Relaxed structures from a DFT study of P on O's site in Cu2O (Pn-3m)

They can include metastable forms and reference structures, such as a clean host or a free molecule. Learned potentials proposed many of the starting structures, and made any amorphous part.

A periodic cell (Cu36O17P, charge -1), relaxed in r2SCAN:
54
Lattice="0 -4.2466 -8.4931 -8.4931 0 4.2466 -4.2466 8.4931 0" pbc="T T T"
O -3.169 1.153 -7.56
Cu -4.229 -2.03 -6.491
Cu -2.295 0.075 -6.356
Cu -4.19 2.188 -6.402
Cu -6.304 4.281 -6.249
O -5.383 -0.94 -5.585
O -5.272 3.147 -5.239
O -9.325 3.259 -5.229
O -1.387 -0.869 -5.075
Cu -6.466 -2.117 -4.576
Cu -4.384 0.012 -4.36
Cu -8.499 -0.067 -4.326
Cu -6.352 2.042 -4.257
Cu -4.184 4.271 -4.253
Cu -10.462 2.197 -4.242
Cu -2.166 1.913 -4.112
Cu -8.347 4.323 -4.078
Cu -2.363 -1.992 -4.007
O -7.379 0.909 -3.244
O -3.344 0.91 -3.122
O -7.581 5.486 -2.853
P -7.302 -3.074 -2.837
Cu -5.193 -2.489 -2.418
Cu -4.167 6.418 -2.165
Cu -2.099 0.04 -2.073
Cu -8.379 1.894 -2.075
Cu -4.319 2.093 -2.126
Cu -6.272 0.008 -2.048
Cu -6.438 4.331 -2.037
Cu -10.541 3.797 -1.896
Cu -8.789 -1.979 -1.827
O -5.319 3.224 -1.101
O -5.173 7.511 -1.101
O -5.106 -0.994 -1.03
O -9.374 2.786 -0.83
Cu -4.225 4.313 -0.102
Cu -6.258 6.477 -0.056
Cu -6.329 2.094 -0.042
Cu -2.074 2.158 -0.008
Cu -8.452 4.126 0.014
Cu -8.518 -0.002 0.084
Cu -4.079 0.043 0.052
Cu -10.482 6.537 0.063
O -7.492 5.457 0.842
O -11.601 5.393 0.999
O -7.312 1 1.064
O -3.05 1.115 1.143
Cu -6.428 4.389 1.882
Cu -10.594 4.269 2.034
Cu -8.428 2.058 2.108
Cu -8.411 6.461 2.069
Cu -6.197 0.032 2.184
O -9.57 3.163 3.07
Cu -8.172 0.08 4.059

A periodic cell (Cu36O17P, charge +1), relaxed in r2SCAN:
54
Lattice="0 -4.2466 -8.4931 -8.4931 0 4.2466 -4.2466 8.4931 0" pbc="T T T"
O -3.16 1.203 -7.486
Cu -4.224 -2.044 -6.522
Cu -4.2 2.249 -6.38
Cu -2.289 0.092 -6.308
Cu -6.361 4.297 -6.307
O -5.365 -0.97 -5.569
O -5.281 3.237 -5.261
O -9.383 3.263 -5.276
O -1.354 -0.898 -5.081
Cu -6.443 -2.11 -4.535
Cu -8.478 -0.028 -4.366
Cu -4.397 -0.068 -4.299
Cu -6.365 2.14 -4.268
Cu -10.527 2.252 -4.246
Cu -8.314 4.297 -4.184
Cu -4.213 4.305 -4.199
Cu -2.177 1.869 -4.087
Cu -2.299 -1.973 -3.941
O -7.376 0.963 -3.29
O -3.339 0.841 -3.096
O -7.555 5.396 -2.923
P -7.257 -3.115 -2.8
Cu -9.338 5.918 -2.358
Cu -6.381 -0.151 -2.185
Cu -8.372 1.866 -2.051
Cu -4.256 2.076 -2.109
Cu -4.261 6.467 -2.062
Cu -2.126 -0.028 -2.008
Cu -6.369 4.341 -2.025
Cu -10.544 3.742 -1.858
Cu -8.716 -1.988 -1.806
O -5.25 -1.105 -1.081
O -5.227 3.249 -1.098
O -5.151 7.617 -0.925
O -9.374 2.749 -0.799
Cu -4.144 -0.047 -0.065
Cu -6.269 2.14 -0.065
Cu -2.088 2.125 -0.054
Cu -8.437 4.098 0.021
Cu -4.209 4.364 -0.048
Cu -6.285 6.516 -0.001
Cu -8.501 0.005 0.066
Cu -10.599 6.498 0.099
O -7.489 5.434 0.858
O -7.297 1.049 1.002
O -3.126 1.067 1.037
O -11.686 5.406 1.124
Cu -6.406 4.376 1.899
Cu -8.383 2.143 2.039
Cu -6.172 0.055 2.078
Cu -10.629 4.268 2.099
Cu -8.442 6.451 2.05
O -9.543 3.158 3.078
Cu -8.039 0.314 3.85

A periodic cell (Cu36O17P, charge +1, atomic moments summing to 2 μB), relaxed in r2SCAN:
54
Lattice="0 -4.2466 -8.4931 -8.4931 0 4.2466 -4.2466 8.4931 0" pbc="T T T"
O -3.218 1.068 -7.508
Cu -4.173 -2.137 -6.525
Cu -4.225 2.185 -6.455
Cu -6.269 4.224 -6.438
Cu -2.236 0.098 -6.321
O -5.151 -0.955 -5.55
O -9.552 3.187 -5.281
O -5.216 3.234 -5.317
O -1.26 -0.848 -5.112
Cu -6.234 -1.945 -4.409
Cu -8.478 -0.011 -4.269
Cu -4.243 0.06 -4.338
Cu -10.644 2.099 -4.313
Cu -6.312 2.181 -4.31
Cu -4.13 4.272 -4.274
Cu -8.514 4.242 -4.22
Cu -2.23 -2.04 -4.141
Cu -2.106 2.06 -4.123
O -7.397 1.11 -3.311
O -3.283 1.062 -3.151
O -7.472 5.29 -3.155
P -7.379 -3.114 -3.072
Cu -4.372 -2.16 -2.163
Cu -6.425 -0.021 -2.235
Cu -2.227 -0.035 -2.141
Cu -8.378 2.032 -2.084
Cu -4.318 2.121 -2.112
Cu -6.413 4.231 -2.113
Cu -4.225 6.308 -2.149
Cu -8.64 -1.912 -1.884
Cu -10.415 4.122 -1.885
O -5.387 7.339 -1.196
O -5.394 -1.048 -1.119
O -5.352 3.182 -1.063
O -9.373 2.958 -0.875
Cu -10.685 6.279 -0.159
Cu -4.271 -0.062 -0.079
Cu -4.258 4.247 -0.063
Cu -6.428 6.355 -0.071
Cu -2.084 1.988 -0.004
Cu -6.372 2.115 0.019
Cu -4.349 8.378 -0.034
Cu -8.514 0.08 0.101
Cu -8.443 4.194 0.086
O -3.181 0.925 1.006
O -7.385 1.079 1.133
O -11.586 5.283 1.096
O -7.467 5.38 1.067
Cu -6.31 4.339 2.018
Cu -6.365 0.014 2.197
Cu -10.575 4.218 2.185
Cu -8.49 6.401 2.167
Cu -8.432 2.067 2.274
O -9.559 3.132 3.248

A periodic cell (Cu36O17P, atomic moments summing to 1 μB), relaxed in r2SCAN:
54
Lattice="0 -4.2466 -8.4931 -8.4931 0 4.2466 -4.2466 8.4931 0" pbc="T T T"
O -3.187 1.197 -7.526
Cu -4.249 -2.04 -6.465
Cu -4.218 2.227 -6.384
Cu -2.309 0.106 -6.337
Cu -6.346 4.311 -6.245
O -5.37 -0.951 -5.508
O -9.35 3.251 -5.256
O -5.282 3.205 -5.236
O -1.386 -0.866 -5.085
Cu -6.485 -2.159 -4.589
Cu -8.496 -0.061 -4.349
Cu -4.359 0.01 -4.308
Cu -6.357 2.087 -4.261
Cu -10.5 2.219 -4.252
Cu -4.172 4.293 -4.239
Cu -2.136 1.913 -4.09
Cu -8.33 4.305 -4.135
Cu -2.334 -1.985 -3.991
O -7.375 0.921 -3.276
O -3.303 0.905 -3.093
O -7.564 5.437 -2.894
P -7.271 -3.063 -2.79
Cu -9.377 5.954 -2.388
Cu -6.286 -0.043 -2.122
Cu -8.368 1.88 -2.08
Cu -4.28 2.094 -2.111
Cu -4.186 6.453 -2.104
Cu -2.08 0.026 -2.028
Cu -6.407 4.33 -2.028
Cu -10.56 3.769 -1.886
Cu -8.786 -1.977 -1.831
O -5.153 -1.045 -1.071
O -5.282 3.23 -1.092
O -5.149 7.558 -0.994
O -9.361 2.784 -0.84
Cu -4.223 4.336 -0.072
Cu -4.096 -0.008 0.003
Cu -6.308 2.116 -0.041
Cu -2.105 2.157 0.005
Cu -8.42 4.103 0.018
Cu -6.255 6.483 -0.012
Cu -8.538 0.006 0.094
Cu -10.506 6.523 0.078
O -7.467 5.425 0.869
O -7.312 1.017 1.039
O -3.111 1.097 1.119
O -11.624 5.413 1.053
Cu -6.404 4.375 1.937
Cu -6.191 0.02 2.127
Cu -8.427 2.084 2.08
Cu -10.601 4.263 2.052
Cu -8.419 6.446 2.059
O -9.576 3.146 3.085
Cu -8.065 0.192 3.96

A periodic cell (Cu36O17P, charge -1), relaxed in r2SCAN:
54
Lattice="0 -4.2466 -8.4931 -8.4931 0 4.2466 -4.2466 8.4931 0" pbc="T T T"
O -3.068 1.066 -7.55
Cu -3.96 -2.13 -6.543
Cu -4.16 2.103 -6.461
Cu -6.158 -0.022 -6.446
Cu -6.292 4.149 -6.431
Cu -2.093 0.079 -6.335
O -4.853 -0.91 -5.517
O -5.274 3.076 -5.337
O -1.236 -0.9 -5.017
Cu -8.633 0.049 -4.372
Cu -10.586 2.153 -4.445
Cu -8.563 4.191 -4.438
Cu -5.888 -1.936 -4.333
Cu -4.014 0.114 -4.253
Cu -6.367 2.024 -4.305
Cu -4.285 4.233 -4.298
Cu -2.188 -2.194 -4.132
P -7.563 -2.868 -3.402
O -7.482 1.002 -3.268
O -7.492 5.095 -3.24
O -3.009 1.123 -3.1
Cu -10.647 4.083 -2.501
Cu -6.349 -0.037 -2.25
Cu -8.516 2.085 -2.205
Cu -8.505 6.254 -2.207
Cu -4.314 6.258 -2.163
Cu -2.11 -0.103 -2.068
Cu -4.151 2.139 -2.103
Cu -6.404 4.117 -2.136
Cu -8.657 -1.903 -1.896
O -5.254 -1.065 -1.177
O -9.607 3.183 -1.227
O -5.271 3.147 -1.071
O -5.457 7.156 -1.054
Cu -2.108 2.158 -0.168
Cu -4.195 -0.033 -0.095
Cu -10.597 2.158 -0.075
Cu -8.537 4.198 -0.138
Cu -4.14 4.197 -0.06
Cu -10.633 6.433 -0.124
Cu -6.392 2.18 0.007
Cu -6.507 6.101 -0.007
Cu -4.173 8.08 -0.006
Cu -8.578 0.178 0.161
O -3.018 0.95 0.911
O -11.7 5.364 0.925
O -7.564 1.347 1.119
O -7.5 5.05 1.119
Cu -6.425 0.115 1.907
Cu -10.617 4.26 1.927
Cu -8.528 6.273 2.01
O -9.605 7.466 2.884
Cu -8.093 1.774 2.97
O -9.564 3.197 2.963

A periodic cell (Cu80O39P, charge -1), relaxed in r2SCAN:
120
Lattice="4.2466 8.4931 8.4931 8.4931 -4.2466 8.4931 4.2466 8.4931 -8.4931" pbc="T T T"
Cu 4.273 8.501 -4.241
Cu 6.463 10.705 -4.165
Cu 6.389 6.145 -4.141
O 5.352 9.578 -3.195
O 5.193 5.192 -3.143
Cu 8.476 10.614 -2.157
Cu 6.286 4.141 -2.087
Cu 4.166 6.304 -2.105
Cu 8.472 6.255 -2.128
Cu 6.334 8.445 -2.136
Cu 6.399 12.709 -2.104
O 3.106 3.278 -1.264
O 7.349 7.304 -1.113
O 7.454 11.65 -1.033
Cu 1.962 2.096 -0.334
Cu 4.152 4.235 -0.099
Cu 8.4 8.398 -0.084
Cu 10.559 10.57 -0.068
Cu 8.462 4.184 0.003
Cu 6.285 6.275 -0.029
Cu 10.565 6.353 -0.042
Cu 4.222 8.433 0.015
Cu 6.363 10.583 -0.01
Cu 8.527 12.731 -0.004
Cu 6.255 2.157 0.123
O 9.441 9.517 0.928
O 5.216 5.221 1.03
O 9.561 5.244 1.034
O 5.288 9.524 1.041
O 9.607 13.799 1.028
O 5.158 1.267 1.287
P 1.121 1.119 1.388
Cu 3.271 1.703 1.764
Cu 8.43 10.582 2.032
Cu 8.491 2.129 2.078
Cu 6.362 4.257 2.088
Cu 4.191 6.284 2.121
Cu 8.48 6.311 2.072
Cu 6.345 8.456 2.095
Cu 10.439 8.555 2.122
Cu 10.612 12.682 2.089
Cu 8.564 14.857 2.139
Cu 2.151 4.234 2.211
Cu 10.625 4.234 2.154
Cu 2.169 -0.478 2.334
Cu 12.436 6.51 2.434
O 7.43 3.196 3.133
O 7.448 7.412 3.128
O 7.382 11.615 3.126
O 3.302 3.163 3.18
O 11.709 3.163 3.199
O 11.633 11.608 3.18
O 3.388 -1.424 3.398
O 11.367 7.663 3.415
Cu 8.367 -0.027 4.118
Cu 6.382 2.137 4.211
Cu 10.58 2.111 4.174
Cu 4.35 4.225 4.21
Cu 8.492 4.202 4.234
Cu 6.409 6.366 4.218
Cu 4.259 8.455 4.247
Cu 6.341 10.545 4.196
Cu 8.418 12.672 4.21
Cu 4.316 -0.141 4.316
Cu 8.45 8.463 4.261
Cu 10.566 10.573 4.267
Cu 12.731 12.628 4.25
Cu 10.474 6.39 4.375
Cu 12.649 8.575 4.357
O 9.415 1.074 5.142
O 5.296 1.087 5.254
O 5.367 5.312 5.294
O 5.333 9.49 5.31
O 9.514 9.506 5.341
O 13.803 13.71 5.295
O 9.519 5.195 5.381
O 13.824 9.555 5.371
Cu 10.504 0.044 6.189
Cu 8.478 -2.175 6.345
Cu 6.333 -0.003 6.314
Cu 8.409 2.093 6.289
Cu 4.281 6.34 6.349
Cu 8.433 10.631 6.297
Cu 6.392 4.239 6.368
Cu 10.607 4.151 6.42
Cu 8.53 6.336 6.436
Cu 12.775 6.36 6.374
Cu 6.435 8.484 6.423
Cu 10.582 8.481 6.438
Cu 12.714 10.576 6.427
Cu 14.877 12.673 6.353
O 7.37 -1.09 7.363
O 7.413 3.137 7.42
O 11.713 7.423 7.429
O 15.963 11.642 7.401
O 11.633 3.091 7.505
O 7.569 7.481 7.497
O 11.609 11.598 7.482
Cu 4.426 8.531 8.3
Cu 8.432 -0.075 8.48
Cu 10.547 2.019 8.54
Cu 8.506 4.174 8.458
Cu 10.661 6.335 8.463
Cu 6.479 6.396 8.527
Cu 12.772 8.487 8.479
Cu 14.912 10.595 8.472
Cu 8.594 8.572 8.598
O 9.63 5.205 9.47
O 13.818 9.566 9.527
O 9.497 0.938 9.594
Cu 8.446 2.046 10.616
Cu 10.644 4.161 10.59
Cu 8.607 6.168 10.639
Cu 12.687 6.341 10.558
Cu 14.851 8.47 10.572
Cu 10.488 8.569 10.653
O 11.563 7.376 11.573
O 11.688 3.14 11.697
Cu 10.601 6.285 12.706
Cu 10.619 2.091 12.76

A periodic cell (Cu80O39P, atomic moments summing to 0.9 μB), relaxed in r2SCAN:
120
Lattice="4.2466 8.4931 8.4931 8.4931 -4.2466 8.4931 4.2466 8.4931 -8.4931" pbc="T T T"
Cu 6.368 7.974 -6.138
Cu 4.261 8.492 -4.214
Cu 6.462 10.669 -4.19
Cu 6.378 6.112 -4.099
O 5.349 9.577 -3.187
O 5.19 5.17 -3.083
Cu 8.474 10.611 -2.163
Cu 8.489 6.219 -2.115
Cu 4.176 6.302 -2.053
Cu 6.343 8.446 -2.134
Cu 6.409 12.72 -2.097
Cu 6.304 4.127 -2.043
O 3.123 3.236 -1.153
O 7.376 7.307 -1.124
O 7.49 11.684 -1.037
Cu 1.918 1.985 -0.414
Cu 4.192 4.257 -0.066
Cu 8.418 8.417 -0.099
Cu 8.504 4.222 0.034
Cu 6.315 6.303 -0.016
Cu 10.58 6.381 -0.042
Cu 4.235 8.459 0.012
Cu 6.388 10.616 -0.024
Cu 8.545 12.765 0.017
Cu 6.289 2.14 0.136
O 9.449 9.551 0.911
O 5.309 9.556 1.021
O 5.265 5.244 1.054
O 9.587 5.3 1.068
O 9.605 13.842 1.07
O 5.176 1.191 1.242
P 1.157 1.12 1.427
Cu 3.324 1.618 1.745
Cu 8.438 10.626 2.007
Cu 8.475 2.129 2.124
Cu 6.383 4.266 2.131
Cu 4.208 6.289 2.133
Cu 8.476 6.337 2.107
Cu 6.354 8.481 2.085
Cu 10.441 8.599 2.118
Cu 10.634 12.695 2.081
Cu 2.14 4.156 2.192
Cu 10.628 4.266 2.182
Cu 8.543 14.872 2.183
Cu 12.485 6.56 2.419
O 3.31 3.07 3.112
O 7.402 11.659 3.112
O 7.411 3.178 3.191
O 11.677 3.17 3.232
O 7.413 7.421 3.152
O 11.644 11.619 3.179
O 3.355 -1.467 3.395
O 11.384 7.692 3.39
Cu 8.395 -0.057 4.166
Cu 6.349 2.103 4.233
Cu 10.565 2.109 4.231
Cu 4.306 4.173 4.169
Cu 6.342 6.373 4.215
Cu 4.253 8.439 4.217
Cu 6.346 10.574 4.15
Cu 4.298 -0.201 4.319
Cu 8.496 4.198 4.259
Cu 8.444 8.467 4.263
Cu 10.562 10.599 4.274
Cu 12.757 12.623 4.259
Cu 8.415 12.675 4.252
Cu 10.489 6.418 4.351
Cu 12.644 8.607 4.358
O 9.443 1.031 5.213
O 5.328 9.509 5.247
O 5.262 1.039 5.259
O 5.274 5.303 5.263
O 9.507 9.523 5.338
O 13.841 13.668 5.329
O 9.545 5.22 5.36
O 13.817 9.563 5.395
Cu 8.476 -2.159 6.294
Cu 6.342 -0.013 6.317
Cu 10.543 0.017 6.272
Cu 8.411 2.092 6.303
Cu 6.35 4.267 6.331
Cu 6.434 8.482 6.336
Cu 8.455 10.631 6.35
Cu 10.61 4.162 6.412
Cu 8.527 6.345 6.405
Cu 4.258 6.35 6.379
Cu 12.775 6.374 6.373
Cu 10.568 8.489 6.432
Cu 14.928 12.671 6.418
Cu 12.729 10.592 6.458
O 7.408 -1.081 7.364
O 7.396 3.181 7.382
O 11.715 7.447 7.424
O 11.63 3.117 7.519
O 7.529 7.476 7.452
O 11.649 11.617 7.534
O 16.027 11.674 7.503
Cu 4.521 8.67 8.18
Cu 6.302 2.126 8.404
Cu 8.493 4.199 8.437
Cu 8.447 -0.048 8.483
Cu 6.452 6.404 8.508
Cu 10.659 6.357 8.455
Cu 8.626 8.536 8.516
Cu 12.759 8.512 8.49
Cu 14.923 10.64 8.533
Cu 10.563 2.033 8.562
O 9.63 5.217 9.454
O 13.798 9.597 9.541
O 9.518 0.939 9.616
Cu 8.458 2.043 10.63
Cu 10.646 4.166 10.568
Cu 12.697 6.343 10.561
Cu 14.847 8.508 10.575
Cu 8.608 6.142 10.653
Cu 10.506 8.53 10.663
O 11.582 7.364 11.608
O 11.662 3.124 11.686
Cu 10.607 6.268 12.731
Cu 10.605 2.108 12.787

A periodic cell (Cu36O17P, charge -1), relaxed in r2SCAN:
54
Lattice="0 -4.2466 -8.4931 -8.4931 0 4.2466 -4.2466 8.4931 0" pbc="T T T"
O -3.204 1.107 -7.46
Cu -4.143 -2.111 -6.477
Cu -4.224 2.21 -6.398
Cu -6.337 4.226 -6.374
Cu -2.195 0.086 -6.336
O -5.109 -0.927 -5.495
O -9.564 3.19 -5.309
O -5.291 3.202 -5.283
O -1.232 -0.894 -5.139
Cu -6.183 -1.964 -4.392
Cu -4.217 0.101 -4.283
Cu -6.343 2.112 -4.277
Cu -10.625 2.15 -4.255
Cu -4.213 4.269 -4.256
Cu -2.205 -2.096 -4.177
Cu -8.503 -0.039 -4.25
Cu -2.09 2.094 -4.15
Cu -8.509 4.227 -4.246
O -7.388 1.022 -3.259
P -7.427 -3.174 -3.183
O -7.455 5.256 -3.17
O -3.252 1.133 -3.124
Cu -6.359 -0.031 -2.168
Cu -2.235 -0.03 -2.158
Cu -4.273 6.302 -2.193
Cu -8.382 2.016 -2.106
Cu -4.297 2.175 -2.072
Cu -6.39 4.221 -2.117
Cu -8.526 6.333 -2.136
Cu -8.657 -1.966 -1.964
Cu -10.448 4.079 -1.983
O -5.47 7.272 -1.23
O -5.308 -1.062 -1.082
O -5.338 3.219 -1.017
O -9.377 2.985 -0.934
Cu -4.395 8.354 -0.17
Cu -4.281 -0.018 -0.002
Cu -6.349 2.126 0.037
Cu -2.113 2.084 -0.009
Cu -4.226 4.27 -0.02
Cu -6.458 6.311 -0.048
Cu -10.603 6.361 -0.036
Cu -8.5 0.059 0.067
Cu -8.446 4.176 0.08
O -3.151 0.981 1.02
O -7.402 1.087 1.101
O -11.623 5.301 1.051
O -7.473 5.33 1.103
Cu -6.366 0.011 2.146
Cu -10.6 4.232 2.111
Cu -6.303 4.326 2.071
Cu -8.521 6.384 2.148
Cu -8.479 2.103 2.192
O -9.584 3.174 3.188

A periodic cell (Cu36O17P, atomic moments summing to 0.9 μB), relaxed in r2SCAN:
54
Lattice="0 -4.2466 -8.4931 -8.4931 0 4.2466 -4.2466 8.4931 0" pbc="T T T"
O -3.194 1.14 -7.449
Cu -3.989 -2.041 -6.461
Cu -6.24 0.035 -6.381
Cu -2.087 0.105 -6.403
Cu -4.223 2.194 -6.344
Cu -6.318 4.187 -6.313
O -4.874 -0.78 -5.482
O -1.068 -0.983 -5.326
O -9.523 3.224 -5.302
O -5.255 3.201 -5.196
Cu -5.942 -1.895 -4.45
Cu -10.637 2.188 -4.278
Cu -8.467 4.32 -4.286
Cu -2.09 -2.044 -4.232
Cu -8.438 -0.088 -4.23
Cu -3.989 0.23 -4.246
Cu -6.347 2.133 -4.187
Cu -4.222 4.315 -4.143
P -7.437 -3.033 -3.528
O -7.403 1.022 -3.189
O -7.407 5.359 -3.211
O -3.019 1.271 -3.092
Cu -4.238 -2.087 -2.153
Cu -8.505 2.12 -2.218
Cu -6.312 0.02 -2.115
Cu -2.193 -0.022 -2.093
Cu -4.188 2.234 -2.073
Cu -6.401 4.265 -2.129
Cu -4.359 6.291 -2.07
Cu -10.882 4.489 -1.77
Cu -8.315 -2.234 -1.725
O -9.576 3.242 -1.257
O -5.622 7.177 -1.09
O -5.295 -1.066 -1.049
O -5.33 3.231 -1.05
Cu -4.443 8.298 -0.183
Cu -4.233 -0.048 0.037
Cu -8.49 0.059 -0.025
Cu -2.045 2.023 -0.027
Cu -6.345 2.117 -0.018
Cu -10.503 2.229 -0.043
Cu -8.553 4.151 -0.037
Cu -4.254 4.287 0.014
Cu -6.607 6.164 0.061
Cu -10.597 6.404 0.061
O -3.087 0.956 1.05
O -7.391 1.058 1.043
O -7.586 5.108 1.194
O -11.635 5.371 1.175
Cu -6.313 0.015 2.096
Cu -8.47 2.096 2.111
Cu -10.594 4.264 2.195
Cu -8.54 6.309 2.19
O -9.533 3.153 3.178

A periodic cell (Cu36O17P, charge +1), relaxed in HSE06:
54
Lattice="0 -4.2466 -8.4931 -8.4931 0 4.2466 -4.2466 8.4931 0" pbc="T T T"
O -3.162 1.221 -7.483
Cu -4.205 -2.064 -6.507
Cu -4.212 2.268 -6.402
Cu -2.26 0.115 -6.326
Cu -6.328 4.295 -6.347
O -5.324 -0.965 -5.557
O -5.284 3.235 -5.273
O -9.399 3.253 -5.286
O -1.351 -0.88 -5.083
Cu -6.432 -2.1 -4.56
Cu -8.479 -0.038 -4.342
Cu -4.353 -0.044 -4.303
Cu -6.357 2.133 -4.271
Cu -10.534 2.246 -4.258
Cu -8.356 4.283 -4.178
Cu -4.232 4.299 -4.197
Cu -2.156 1.886 -4.071
Cu -2.294 -2.005 -3.992
O -7.369 0.962 -3.282
O -3.331 0.877 -3.082
O -7.537 5.365 -2.96
P -7.235 -3.073 -2.803
Cu -9.28 5.94 -2.328
Cu -6.379 -0.166 -2.207
Cu -8.369 1.893 -2.066
Cu -4.274 2.091 -2.101
Cu -4.248 6.452 -2.063
Cu -2.136 -0.033 -2.018
Cu -6.371 4.314 -2.033
Cu -8.719 -1.958 -1.819
Cu -10.528 3.779 -1.843
O -5.278 -1.098 -1.079
O -5.237 3.248 -1.072
O -5.173 7.586 -0.944
O -9.369 2.766 -0.806
Cu -4.17 -0.045 -0.055
Cu -6.274 2.134 -0.04
Cu -2.076 2.119 -0.04
Cu -8.448 4.122 0.023
Cu -4.189 4.353 -0.039
Cu -6.316 6.493 -0.025
Cu -8.523 0.024 0.089
Cu -10.617 6.454 0.069
O -7.481 5.418 0.888
O -7.307 1.05 1.032
O -3.125 1.056 1.028
O -11.692 5.386 1.121
Cu -6.386 4.375 1.926
Cu -8.412 2.148 2.036
Cu -6.192 0.031 2.079
Cu -10.621 4.269 2.103
Cu -8.45 6.439 2.056
O -9.543 3.161 3.09
Cu -8.096 0.303 3.878

A periodic cell (Cu36O17P, net moment 1 μB), relaxed in HSE06:
54
Lattice="0 -4.2466 -8.4931 -8.4931 0 4.2466 -4.2466 8.4931 0" pbc="T T T"
O -3.181 1.201 -7.515
Cu -4.214 -2.047 -6.459
Cu -4.217 2.239 -6.401
Cu -2.267 0.123 -6.346
Cu -6.315 4.297 -6.303
O -5.326 -0.943 -5.522
O -9.377 3.235 -5.276
O -5.277 3.209 -5.253
O -1.372 -0.852 -5.083
Cu -6.45 -2.127 -4.587
Cu -8.49 -0.055 -4.324
Cu -4.339 0.003 -4.295
Cu -6.345 2.1 -4.26
Cu -10.514 2.215 -4.261
Cu -8.363 4.278 -4.151
Cu -4.205 4.3 -4.219
Cu -2.133 1.922 -4.078
Cu -2.319 -2.011 -4.03
O -7.371 0.948 -3.271
O -3.308 0.929 -3.087
O -7.539 5.388 -2.949
P -7.243 -3.043 -2.799
Cu -9.31 5.982 -2.361
Cu -6.323 -0.081 -2.149
Cu -8.369 1.899 -2.077
Cu -4.284 2.105 -2.097
Cu -4.197 6.435 -2.108
Cu -2.119 -0.009 -2.041
Cu -6.394 4.303 -2.04
Cu -10.525 3.803 -1.858
Cu -8.75 -1.936 -1.827
O -5.203 -1.039 -1.056
O -5.28 3.229 -1.066
O -5.18 7.532 -1.02
O -9.358 2.787 -0.827
Cu -4.214 4.331 -0.054
Cu -4.136 0.009 0
Cu -6.3 2.112 -0.022
Cu -2.081 2.139 -0.005
Cu -8.439 4.13 0.02
Cu -6.303 6.472 -0.045
Cu -8.531 0.025 0.098
Cu -10.548 6.481 0.056
O -7.464 5.412 0.893
O -7.316 1.029 1.064
O -3.105 1.088 1.095
O -11.637 5.389 1.07
Cu -6.388 4.373 1.946
Cu -6.205 0.013 2.122
Cu -8.435 2.102 2.079
Cu -10.605 4.272 2.084
Cu -8.426 6.429 2.066
O -9.562 3.158 3.096
Cu -8.145 0.186 4.004

A periodic cell (Cu36O17P, charge -1), relaxed in HSE06:
54
Lattice="0 -4.2466 -8.4931 -8.4931 0 4.2466 -4.2466 8.4931 0" pbc="T T T"
O -3.18 1.15 -7.541
Cu -4.184 -2.052 -6.477
Cu -2.246 0.109 -6.361
Cu -4.212 2.196 -6.416
Cu -6.281 4.271 -6.299
O -5.304 -0.915 -5.604
O -5.273 3.156 -5.253
O -9.371 3.227 -5.249
O -1.347 -0.847 -5.088
Cu -6.365 -2.025 -4.532
Cu -8.483 -0.057 -4.303
Cu -4.357 0.006 -4.329
Cu -6.349 2.076 -4.251
Cu -10.51 2.188 -4.259
Cu -4.195 4.268 -4.257
Cu -2.31 -2.019 -4.065
Cu -2.157 1.933 -4.092
Cu -8.386 4.292 -4.123
O -7.381 0.954 -3.242
O -3.35 0.95 -3.116
O -7.527 5.418 -2.951
P -7.277 -3.064 -2.893
Cu -5.102 -2.466 -2.405
Cu -4.186 6.392 -2.179
Cu -6.305 -0.013 -2.083
Cu -2.166 -0.005 -2.094
Cu -8.386 1.918 -2.068
Cu -4.315 2.112 -2.101
Cu -6.413 4.3 -2.057
Cu -10.503 3.856 -1.874
Cu -8.716 -1.922 -1.838
O -5.322 3.218 -1.064
O -5.236 7.466 -1.143
O -5.173 -0.983 -1.009
O -9.381 2.802 -0.824
Cu -4.225 4.303 -0.077
Cu -6.335 6.458 -0.097
Cu -4.12 0.052 0.046
Cu -6.32 2.096 0.001
Cu -2.047 2.143 -0.005
Cu -8.469 4.152 0.009
Cu -10.524 6.48 0.032
Cu -8.518 0.032 0.105
O -7.492 5.433 0.879
O -11.61 5.355 1.016
O -7.321 1.018 1.101
O -3.046 1.095 1.112
Cu -6.403 4.389 1.905
Cu -8.421 2.087 2.128
Cu -10.592 4.263 2.063
Cu -8.428 6.438 2.08
Cu -6.224 0.009 2.181
O -9.551 3.175 3.096
Cu -8.327 0.008 4.146

A periodic cell (Cu36O17P, charge +1, net moment 2 μB), relaxed in HSE06:
54
Lattice="0 -4.2466 -8.4931 -8.4931 0 4.2466 -4.2466 8.4931 0" pbc="T T T"
O -3.22 1.076 -7.514
Cu -4.165 -2.136 -6.507
Cu -4.219 2.186 -6.443
Cu -6.264 4.235 -6.432
Cu -2.224 0.103 -6.338
O -5.158 -0.956 -5.539
O -9.553 3.181 -5.291
O -5.233 3.225 -5.321
O -1.273 -0.837 -5.101
Cu -6.227 -1.954 -4.39
Cu -8.476 -0.012 -4.281
Cu -4.247 0.066 -4.328
Cu -10.641 2.126 -4.288
Cu -6.325 2.175 -4.305
Cu -4.149 4.269 -4.293
Cu -2.239 -2.059 -4.157
Cu -8.531 4.25 -4.23
Cu -2.106 2.044 -4.116
O -7.403 1.098 -3.307
O -7.487 5.284 -3.16
O -3.284 1.061 -3.133
P -7.375 -3.119 -3.029
Cu -4.39 -2.167 -2.184
Cu -6.409 -0.013 -2.236
Cu -4.233 6.302 -2.182
Cu -2.217 -0.041 -2.14
Cu -8.391 2.025 -2.089
Cu -4.318 2.134 -2.106
Cu -6.41 4.235 -2.126
Cu -8.66 -1.896 -1.873
Cu -10.41 4.094 -1.861
O -5.374 7.333 -1.198
O -5.387 -1.056 -1.117
O -5.359 3.188 -1.064
O -9.364 2.944 -0.86
Cu -10.675 6.294 -0.156
Cu -4.267 -0.05 -0.069
Cu -4.261 4.245 -0.06
Cu -6.423 6.349 -0.083
Cu -2.072 2.012 0.008
Cu -6.357 2.107 0.021
Cu -4.335 8.367 -0.034
Cu -8.52 0.079 0.121
Cu -8.438 4.184 0.098
O -3.161 0.941 1.011
O -7.375 1.077 1.14
O -11.59 5.282 1.054
O -7.462 5.379 1.057
Cu -6.316 4.337 2.019
Cu -8.495 6.403 2.136
Cu -6.358 0.019 2.199
Cu -10.588 4.216 2.164
Cu -8.424 2.081 2.257
O -9.558 3.135 3.232
